Relaxed structures: CaSc2O4

In CaSc2O4, a fraction x of the Sc atoms was replaced by In. Every composition used one cell of 14 atoms with 4 of these sites, and the atoms and the lattice relaxed.

CaSc2O4 (Cmcm), relaxed in HSE06:
{"group": "Cmcm", "cell": {"a": 3.11, "b": 10.274, "c": 10.359}, "sites": [["Ca", "4c", 0, 0.1115, 0.75], ["O", "4a", 0, 0, 0], ["O", "4c", 0, 0.4503, 0.75], ["O", "8f", 0, 0.2654, 0.1094], ["Sc", "8f", 0, 0.3661, 0.5723]]}

CaSc2O4 (Cmcm), relaxed in PBEsol:
{"group": "Cmcm", "cell": {"a": 3.096, "b": 10.223, "c": 10.306}, "sites": [["Ca", "4c", 0, 0.1119, 0.75], ["O", "4a", 0, 0, 0], ["O", "4c", 0, 0.451, 0.75], ["O", "8f", 0, 0.2655, 0.1104], ["Sc", "8f", 0, 0.3663, 0.5722]]}

CaSc2O4 (Cmcm), relaxed in PBE0-1/3:
{"group": "Cmcm", "cell": {"a": 3.103, "b": 10.253, "c": 10.333}, "sites": [["Ca", "4c", 0, 0.1118, 0.75], ["O", "4a", 0, 0, 0], ["O", "4c", 0, 0.4503, 0.75], ["O", "8f", 0, 0.2656, 0.1093], ["Sc", "8f", 0, 0.3662, 0.5723]]}

Ca2Sc3InO8 (Cm), relaxed in PBEsol:
{"group": "Cm", "cell": {"a": 10.286, "b": 3.12, "c": 10.375, "beta": 90.23}, "sites": [["Ca", "2a", 0.1144, 0, 0.7462], ["Ca", "2a", 0.3891, 0.5, 0.2506], ["In", "2a", 0.365, 0, 0.9268], ["O", "2a", 0.0014, 0, 0.0082], ["O", "2a", 0.002, 0, 0.4992], ["O", "2a", 0.049, 0.5, 0.2518], ["O", "2a", 0.2224, 0.5, 0.8877], ["O", "2a", 0.2376, 0.5, 0.6079], ["O", "2a", 0.2645, 0, 0.1139], ["O", "2a", 0.2659, 0, 0.3895], ["O", "2a", 0.4542, 0, 0.7456], ["Sc", "2a", 0.1311, 0.5, 0.0753], ["Sc", "2a", 0.1354, 0.5, 0.4278], ["Sc", "2a", 0.368, 0, 0.5696]]}

Ca2Sc3InO8 (Cm), relaxed in r2SCAN:
{"group": "Cm", "cell": {"a": 10.333, "b": 3.132, "c": 10.419, "beta": 90.21}, "sites": [["Ca", "2a", 0.1143, 0, 0.7469], ["Ca", "2a", 0.3887, 0.5, 0.2506], ["In", "2a", 0.3652, 0, 0.9269], ["O", "2a", 0.0012, 0, 0.0068], ["O", "2a", 0.0016, 0, 0.4992], ["O", "2a", 0.0495, 0.5, 0.2514], ["O", "2a", 0.2239, 0.5, 0.8883], ["O", "2a", 0.237, 0.5, 0.6079], ["O", "2a", 0.2649, 0, 0.1129], ["O", "2a", 0.266, 0, 0.3899], ["O", "2a", 0.4535, 0, 0.7462], ["Sc", "2a", 0.1315, 0.5, 0.0749], ["Sc", "2a", 0.1351, 0.5, 0.4277], ["Sc", "2a", 0.3677, 0, 0.5702]]}

Ca2Sc3InO8 (Cm), relaxed in PBE0-1/3:
{"group": "Cm", "cell": {"a": 10.304, "b": 3.122, "c": 10.382, "beta": 90.19}, "sites": [["Ca", "2a", 0.1137, 0, 0.7475], ["Ca", "2a", 0.389, 0.5, 0.2504], ["In", "2a", 0.3653, 0, 0.9269], ["O", "2a", 0.0012, 0, 0.0062], ["O", "2a", 0.0014, 0, 0.4993], ["O", "2a", 0.0497, 0.5, 0.2513], ["O", "2a", 0.2249, 0.5, 0.8891], ["O", "2a", 0.2369, 0.5, 0.6075], ["O", "2a", 0.2648, 0, 0.112], ["O", "2a", 0.2658, 0, 0.3907], ["O", "2a", 0.4531, 0, 0.7466], ["Sc", "2a", 0.1318, 0.5, 0.0746], ["Sc", "2a", 0.135, 0.5, 0.4277], ["Sc", "2a", 0.3673, 0, 0.5703]]}

CaScInO4 (Cmc21), relaxed in PBEsol:
{"group": "Cmc2_1", "cell": {"a": 3.143, "b": 10.354, "c": 10.434}, "sites": [["Ca", "4a", 0, 0.1136, 0.747], ["In", "4a", 0, 0.3632, 0.9268], ["O", "4a", 0, 0.0004, 0.5071], ["O", "4a", 0, 0.2613, 0.1114], ["O", "4a", 0, 0.278, 0.3875], ["O", "4a", 0, 0.4542, 0.7476], ["Sc", "4a", 0, 0.3708, 0.5726]]}

CaScInO4 (Cmc21), relaxed in r2SCAN:
{"group": "Cmc2_1", "cell": {"a": 3.153, "b": 10.392, "c": 10.468}, "sites": [["Ca", "4a", 0, 0.1136, 0.7478], ["In", "4a", 0, 0.3638, 0.927], ["O", "4a", 0, 0.0003, 0.5057], ["O", "4a", 0, 0.2622, 0.1109], ["O", "4a", 0, 0.2764, 0.3882], ["O", "4a", 0, 0.4535, 0.7478], ["Sc", "4a", 0, 0.3701, 0.5727]]}

CaScInO4 (Cmc21), relaxed in PBE0-1/3:
{"group": "Cmc2_1", "cell": {"a": 3.141, "b": 10.357, "c": 10.425}, "sites": [["Ca", "4a", 0, 0.113, 0.7481], ["In", "4a", 0, 0.3641, 0.9269], ["O", "4a", 0, 0.0001, 0.5053], ["O", "4a", 0, 0.2624, 0.1102], ["O", "4a", 0, 0.2754, 0.389], ["O", "4a", 0, 0.4531, 0.748], ["Sc", "4a", 0, 0.3695, 0.5725]]}

Ca2ScIn3O8 (Cm), relaxed in PBEsol:
{"group": "Cm", "cell": {"a": 10.461, "b": 3.171, "c": 10.428, "beta": 90.06}, "sites": [["Ca", "2a", 0.114, 0, 0.75], ["Ca", "2a", 0.3891, 0.5, 0.2473], ["In", "2a", 0.1355, 0.5, 0.4253], ["In", "2a", 0.3642, 0, 0.9289], ["In", "2a", 0.3676, 0, 0.5729], ["O", "2a", 0.0019, 0, 0.0069], ["O", "2a", 0.002, 0, 0.5], ["O", "2a", 0.0459, 0.5, 0.2458], ["O", "2a", 0.225, 0.5, 0.8888], ["O", "2a", 0.2273, 0.5, 0.6125], ["O", "2a", 0.262, 0, 0.1121], ["O", "2a", 0.2763, 0, 0.3853], ["O", "2a", 0.4584, 0, 0.7521], ["Sc", "2a", 0.1308, 0.5, 0.0722]]}

Ca2ScIn3O8 (Cm), relaxed in r2SCAN:
{"group": "Cm", "cell": {"a": 10.482, "b": 3.177, "c": 10.465, "beta": 90.04}, "sites": [["Ca", "2a", 0.114, 0, 0.7502], ["Ca", "2a", 0.3887, 0.5, 0.2478], ["In", "2a", 0.1351, 0.5, 0.4257], ["In", "2a", 0.3646, 0, 0.9288], ["In", "2a", 0.3674, 0, 0.5728], ["O", "2a", 0.0015, 0, 0.4996], ["O", "2a", 0.0016, 0, 0.0058], ["O", "2a", 0.0467, 0.5, 0.2463], ["O", "2a", 0.2261, 0.5, 0.8893], ["O", "2a", 0.2279, 0.5, 0.6118], ["O", "2a", 0.2628, 0, 0.1115], ["O", "2a", 0.2752, 0, 0.3864], ["O", "2a", 0.4571, 0, 0.7517], ["Sc", "2a", 0.1313, 0.5, 0.0724]]}

Ca2ScIn3O8 (Cm), relaxed in PBE0-1/3:
{"group": "Cm", "cell": {"a": 10.437, "b": 3.162, "c": 10.426, "beta": 90.03}, "sites": [["Ca", "2a", 0.1135, 0, 0.7499], ["Ca", "2a", 0.389, 0.5, 0.2482], ["In", "2a", 0.135, 0.5, 0.4257], ["In", "2a", 0.3647, 0, 0.9287], ["In", "2a", 0.3673, 0, 0.5727], ["O", "2a", 0.0014, 0, 0.4998], ["O", "2a", 0.0015, 0, 0.0054], ["O", "2a", 0.0471, 0.5, 0.2466], ["O", "2a", 0.2269, 0.5, 0.8899], ["O", "2a", 0.2285, 0.5, 0.6109], ["O", "2a", 0.2628, 0, 0.1107], ["O", "2a", 0.2743, 0, 0.3874], ["O", "2a", 0.4562, 0, 0.7516], ["Sc", "2a", 0.1317, 0.5, 0.0723]]}

CaIn2O4 (Cmcm), relaxed in HSE06:
{"group": "Cmcm", "cell": {"a": 3.199, "b": 10.56, "c": 10.456}, "sites": [["Ca", "4c", 0, 0.1111, 0.75], ["In", "8f", 0, 0.3658, 0.5725], ["O", "4a", 0, 0, 0], ["O", "4c", 0, 0.4562, 0.75], ["O", "8f", 0, 0.2722, 0.1118]]}

CaIn2O4 (Cmcm), relaxed in PBEsol:
{"group": "Cmcm", "cell": {"a": 3.2, "b": 10.567, "c": 10.418}, "sites": [["Ca", "4c", 0, 0.1114, 0.75], ["In", "8f", 0, 0.3658, 0.5725], ["O", "4a", 0, 0, 0], ["O", "4c", 0, 0.4581, 0.75], ["O", "8f", 0, 0.2734, 0.1133]]}

CaIn2O4 (Cmcm), relaxed in PBE0-1/3:
{"group": "Cmcm", "cell": {"a": 3.185, "b": 10.517, "c": 10.423}, "sites": [["Ca", "4c", 0, 0.1115, 0.75], ["In", "8f", 0, 0.3659, 0.5725], ["O", "4a", 0, 0, 0], ["O", "4c", 0, 0.4559, 0.75], ["O", "8f", 0, 0.272, 0.1115]]}
